Relaxed structures: OsGa2

In OsGa2, every Ga atom was replaced by In or Tl. Each began in the structure of OsGa2, and the atoms and the lattice relaxed within its symmetry.

OsGa2 (Fddd), relaxed in PBEsol (VASP):
{"group": "Fddd", "origin": 2, "cell": {"a": 4.713, "b": 8.212, "c": 8.698}, "sites": [["Ga", "16f", 0.125, 0.2923, 0.125], ["Os", "8b", 0.125, 0.125, 0.625]]}

OsGa2 (Fddd), relaxed in SOGGA11-X (VASP):
{"group": "Fddd", "origin": 2, "cell": {"a": 4.71, "b": 8.251, "c": 8.713}, "sites": [["Ga", "16f", 0.125, 0.2918, 0.125], ["Os", "8b", 0.125, 0.125, 0.625]]}

OsIn2 (Fddd), relaxed in r2SCAN (VASP):
{"group": "Fddd", "origin": 2, "cell": {"a": 5.186, "b": 8.913, "c": 9.542}, "sites": [["In", "16f", 0.125, 0.2987, 0.125], ["Os", "8b", 0.125, 0.125, 0.625]]}

OsIn2 (Fddd), relaxed in SOGGA11-X (VASP):
{"group": "Fddd", "origin": 2, "cell": {"a": 5.175, "b": 8.903, "c": 9.53}, "sites": [["In", "16f", 0.125, 0.2977, 0.125], ["Os", "8b", 0.125, 0.125, 0.625]]}

OsTl2 (Fddd), unstable to distortion according to a learned potential, relaxed in PBEsol (VASP):
{"group": "Fddd", "origin": 2, "cell": {"a": 7.442, "b": 7.529, "c": 10.115}, "sites": [["Os", "8a", 0.125, 0.125, 0.125], ["Tl", "16g", 0.125, 0.125, 0.3994]]}
